Tetragonal Mn4Co2PbSi from first principles

This crystal was built from Mn2CoGe (F-43m) by replacing 50% of the Ge by Si in an ordered pattern, then replacing Ge by Pb.

How was it computed?
We optimised the atoms and lattice with plane-wave PBEsol in VASP, keeping the symmetry. We then ran r2SCAN (GPAW) and HLE17 (VASP) on the result. For comparison we relaxed it with the machine-learned potential PET-OMat-S.

Computing times, on virtual CPUs of a shared Intel Xeon server
Method | k-points | One run
PBEsol (VASP) | 9×9×7 | not given
r2SCAN (GPAW) | 9×9×7 | 7.6 min on 8 CPUs
HLE17 (VASP) | 9×9×7 | not given
PET-OMat-S | n/a | under 1 s on 1 CPU
PBEsol+DMFT (w2dynamics) | 12×12×8 | not given
One run is the wall time to compute the 8-atom cell from scratch, at fixed geometry with those k-points, plus any analysis of its bands, orbitals and charges, which differs between methods. DMFT's k-points and times are for primitive cells, which can have fewer atoms, and one run covers its bands and all the iterations of its loop.

The formation energy's elemental references include antiferromagnetic fcc Mn. HLE17 is the meta-GGA TPSS with its exchange raised by a quarter and its correlation halved, for band gaps. The density of states is a broadened average over interpolated bands, and can be 20% or more from the value at the Fermi level itself. The spins were started parallel, and another order may lie lower.

Where are the atoms?
Tetragonal, P-4m2 (No. 115), with a = 3.866 Å, c = 6.581 Å
Mn 2g (0, 1/2, 0.219), 1c (1/2, 1/2, 1/2), 1a (0, 0, 0)
Co 2g (1/2, 0, 0.219)
Si 1b (1/2, 1/2, 0)
Pb 1d (0, 0, 1/2)

What is known of its stability?
At 0 K, PET-OMat-S finds no imaginary vibration in a supercell of 64 atoms.

What does the calculation predict?
Property | Method and value
Formation energy (eV/atom) | PET-OMat-S gives 0.029
Spin moment per atom (μB) | r2SCAN gives 1.85, HLE17 gives 2.09
Volume per atom (Å³) | PET-OMat-S gives 12.75
Bulk modulus (GPa) | PET-OMat-S gives 87
Density of states at E_F (states/eV per atom) | r2SCAN gives 0.79, HLE17 gives 0.69

Dynamical mean-field theory (PBEsol+DMFT in w2dynamics; U = 7.3 eV and J = 0.88 eV on Co d; U = 6 eV and J = 0.76 eV on Mn d) describes the paramagnet at 600 K. Such results depend on U and J. The paramagnet is a bad metal, in which d electrons of Mn scatter too strongly to form quasiparticles, so it has no mass enhancement. It has unscreened d moments of up to 3.1 μB.